Computed properties of Sb2OSe2 (Cmc21)

Sb2OSe2 was built from Bi2OSe2 (Cmc21) by replacing Bi by Sb.

Structure relaxed by r2SCAN in our DFT code. Also run on that structure: the hybrid HSE06 (our DFT code) and the hybrid r2SCAN0+SOC (our DFT code). Relaxed separately: PBEsol (our DFT code).

Computing times, on virtual CPUs of a shared AMD EPYC server
Method | k-points | One run
r2SCAN (our DFT code) | 6×3×6 | 1.9 min on 1 CPU
PBEsol (our DFT code) | 6×3×6 | 54 s on 1 CPU
r2SCAN+D3(BJ)-ATM (our DFT code) | 6×3×6 | 60 s on 1 CPU
HSE06 (our DFT code) | 3×2×3 | 1.9 min on 1 CPU
r2SCAN0+SOC (our DFT code) | 3×2×3 | 7.2 min on 4 CPUs
One run is the wall time to compute the 10-atom cell from scratch, at fixed geometry with those k-points, plus any analysis of its bands, orbitals and charges, which differs between methods.

A machine-learned potential finds that this structure, once disturbed, distorts and gains at least 17 meV per atom. r2SCAN0 is a global hybrid on r2SCAN. r2SCAN0 typically makes a semiconductor's gap 0.7 eV too wide.

The crystal is orthorhombic, Cmc21 (No. 36), with a = 3.924 Å, b = 15.440 Å, c = 7.900 Å. Its sites are O 4a (0, 0.1066, 0.256); Se 4a (0, 0.2874, 0.496), 4a (0, 0.4542, 0.120); Sb 4a (0, 0.0642, 0.012), 4a (0, 0.6671, 0.341).

At 0 K, r2SCAN finds it unstable, with imaginary vibration at the zone centre (down to 90i cm⁻¹).

Property | Method and value
Band gap (eV) | r2SCAN gives 0.60, HSE06 gives 0.85, PBEsol gives 0.34, r2SCAN0+SOC gives 1.31
Formation energy (eV/atom) | r2SCAN gives −0.532, PBEsol gives −0.533
Volume per atom (Å³) | r2SCAN gives 23.93, PBEsol gives 22.77
Harmonic-mean electron mass (m_e) | r2SCAN gives 0.251, PBEsol gives 0.262
Harmonic-mean hole mass (m_e) | r2SCAN gives 0.55, PBEsol gives 0.44

In r2SCAN the gap is indirect; the valence edge is mainly Se p and Sb s; the conduction edge is mainly Sb p. VdW-DF2 in the program VASP disagrees on the volume per atom, giving 27.22 Å³.